Relaxed structures: GaTe

Shear strain was applied to GaTe between [11-20] and [1-100]. The strain is the decrease of the right angle between them, in hundredths of a radian. Only the atoms relaxed in the strained cells.

GaTe (P63/mmc), +1.8% shear strain between [11-20] and [1-100], relaxed in r2SCAN+D3(BJ) (our DFT code):
{"group": "P2_1/m", "cell": {"a": 4.037, "b": 17.007, "c": 4.069, "beta": 119.22}, "sites": [["Ga", "4f", 0.3334, 0.6787, 0.6659], ["Te", "4f", 0.3332, 0.1049, 0.6706]]}

GaTe (P63/mmc), +1.8% shear strain between [11-20] and [1-100], relaxed in rVV10 (our DFT code):
{"group": "P2_1/m", "cell": {"a": 4.129, "b": 16.903, "c": 4.162, "beta": 119.22}, "sites": [["Ga", "4f", 0.3333, 0.6767, 0.6663], ["Te", "4f", 0.3333, 0.1008, 0.6702]]}

GaTe (P63/mmc), +1.8% shear strain between [11-20] and [1-100], relaxed in HSE06+D3(BJ) (our DFT code):
{"group": "P2_1/m", "cell": {"a": 3.994, "b": 16.449, "c": 4.025, "beta": 119.22}, "sites": [["Ga", "4f", 0.3333, 0.6765, 0.6651], ["Te", "4f", 0.3333, 0.0999, 0.6716]]}

GaTe (P63/mmc), +3.6% shear strain between [11-20] and [1-100], relaxed in r2SCAN+D3(BJ) (our DFT code):
{"group": "P2_1/m", "cell": {"a": 4.005, "b": 17.007, "c": 4.069, "beta": 118.44}, "sites": [["Ga", "4f", 0.3335, 0.6787, 0.665], ["Te", "4f", 0.3328, 0.1049, 0.6746]]}

GaTe (P63/mmc), +3.6% shear strain between [11-20] and [1-100], relaxed in rVV10 (our DFT code):
{"group": "P2_1/m", "cell": {"a": 4.097, "b": 16.903, "c": 4.162, "beta": 118.44}, "sites": [["Ga", "4f", 0.3332, 0.6767, 0.6661], ["Te", "4f", 0.3332, 0.1008, 0.6736]]}

GaTe (P63/mmc), +3.6% shear strain between [11-20] and [1-100], relaxed in HSE06+D3(BJ) (our DFT code):
{"group": "P2_1/m", "cell": {"a": 3.963, "b": 16.449, "c": 4.026, "beta": 118.44}, "sites": [["Ga", "4f", 0.3337, 0.6765, 0.6634], ["Te", "4f", 0.3328, 0.1, 0.6767]]}

GaTe (P63/mmc), +5.4% shear strain between [11-20] and [1-100], relaxed in r2SCAN+D3(BJ) (our DFT code):
{"group": "P2_1/m", "cell": {"a": 3.974, "b": 17.007, "c": 4.07, "beta": 117.66}, "sites": [["Ga", "4f", 0.3337, 0.6787, 0.6635], ["Te", "4f", 0.3322, 0.1049, 0.679]]}

GaTe (P63/mmc), +5.4% shear strain between [11-20] and [1-100], relaxed in rVV10 (our DFT code):
{"group": "P2_1/m", "cell": {"a": 4.064, "b": 16.903, "c": 4.163, "beta": 117.66}, "sites": [["Ga", "4f", 0.3333, 0.6767, 0.6615], ["Te", "4f", 0.3324, 0.1008, 0.6809]]}

GaTe (P63/mmc), +5.4% shear strain between [11-20] and [1-100], relaxed in HSE06+D3(BJ) (our DFT code):
{"group": "P2_1/m", "cell": {"a": 3.931, "b": 16.449, "c": 4.027, "beta": 117.66}, "sites": [["Ga", "4f", 0.3361, 0.6766, 0.6612], ["Te", "4f", 0.33, 0.1001, 0.6821]]}

GaTe (P63/mmc), +5.4% shear strain between [11-20] and [1-100], relaxed in LDA (CP2K):
{"group": "P2_1/m", "cell": {"a": 3.942, "b": 16.641, "c": 4.037, "beta": 117.66}, "sites": [["Ga", "4f", 0.3359, 0.6777, 0.659], ["Te", "4f", 0.3302, 0.1018, 0.6839]]}
